Relaxed structures: ZrB12

In ZrB12, every Zr atom was replaced by Sc, Y or Hf. Each began in the structure of ZrB12, and the atoms and the lattice relaxed within its symmetry.

ZrB12 (Fm-3m), relaxed in RPBE (ABINIT):
{"group": "Fm-3m", "cell": {"a": 7.408}, "sites": [["B", "48i", 0, 0.1695, 0.3305], ["Zr", "4a", 0, 0, 0]]}

ZrB12 (Fm-3m), relaxed in rSCAN (VASP):
{"group": "Fm-3m", "cell": {"a": 7.378}, "sites": [["B", "48i", 0, 0.1696, 0.3304], ["Zr", "4a", 0, 0, 0]]}

ScB12 (Fm-3m), relaxed in PBEsol (GPAW):
{"group": "Fm-3m", "cell": {"a": 7.375}, "sites": [["B", "48i", 0, 0.1692, 0.3308], ["Sc", "4a", 0, 0, 0]]}

ScB12 (Fm-3m), relaxed in RPBE (ABINIT):
{"group": "Fm-3m", "cell": {"a": 7.418}, "sites": [["B", "48i", 0, 0.1692, 0.3308], ["Sc", "4a", 0, 0, 0]]}

ScB12 (Fm-3m), relaxed in rSCAN (VASP):
{"group": "Fm-3m", "cell": {"a": 7.387}, "sites": [["B", "48i", 0, 0.1693, 0.3307], ["Sc", "4a", 0, 0, 0]]}

YB12 (Fm-3m), relaxed in PBEsol (GPAW):
{"group": "Fm-3m", "cell": {"a": 7.457}, "sites": [["B", "48i", 0, 0.1688, 0.3312], ["Y", "4a", 0, 0, 0]]}

YB12 (Fm-3m), relaxed in RPBE (ABINIT):
{"group": "Fm-3m", "cell": {"a": 7.504}, "sites": [["B", "48i", 0, 0.1688, 0.3312], ["Y", "4a", 0, 0, 0]]}

YB12 (Fm-3m), relaxed in rSCAN (VASP):
{"group": "Fm-3m", "cell": {"a": 7.476}, "sites": [["B", "48i", 0, 0.1689, 0.3311], ["Y", "4a", 0, 0, 0]]}

HfB12 (Fm-3m), relaxed in PBEsol (GPAW):
{"group": "Fm-3m", "cell": {"a": 7.351}, "sites": [["B", "48i", 0, 0.1696, 0.3304], ["Hf", "4a", 0, 0, 0]]}

HfB12 (Fm-3m), relaxed in RPBE (ABINIT):
{"group": "Fm-3m", "cell": {"a": 7.392}, "sites": [["B", "48i", 0, 0.1696, 0.3304], ["Hf", "4a", 0, 0, 0]]}

HfB12 (Fm-3m), relaxed in rSCAN (VASP):
{"group": "Fm-3m", "cell": {"a": 7.355}, "sites": [["B", "48i", 0, 0.1698, 0.3302], ["Hf", "4a", 0, 0, 0]]}

YB12 (Fm-3m), held on the lattice of ZrB12, relaxed in PBEsol (GPAW):
{"group": "Fm-3m", "cell": {"a": 7.364}, "sites": [["B", "48i", 0, 0.1689, 0.3311], ["Y", "4a", 0, 0, 0]]}

YB12 (Fm-3m), held on the lattice of ZrB12, relaxed in RPBE (ABINIT):
{"group": "Fm-3m", "cell": {"a": 7.408}, "sites": [["B", "48i", 0, 0.1689, 0.3311], ["Y", "4a", 0, 0, 0]]}

YB12 (Fm-3m), held on the lattice of ZrB12, relaxed in rSCAN (VASP):
{"group": "Fm-3m", "cell": {"a": 7.378}, "sites": [["B", "48i", 0, 0.169, 0.331], ["Y", "4a", 0, 0, 0]]}
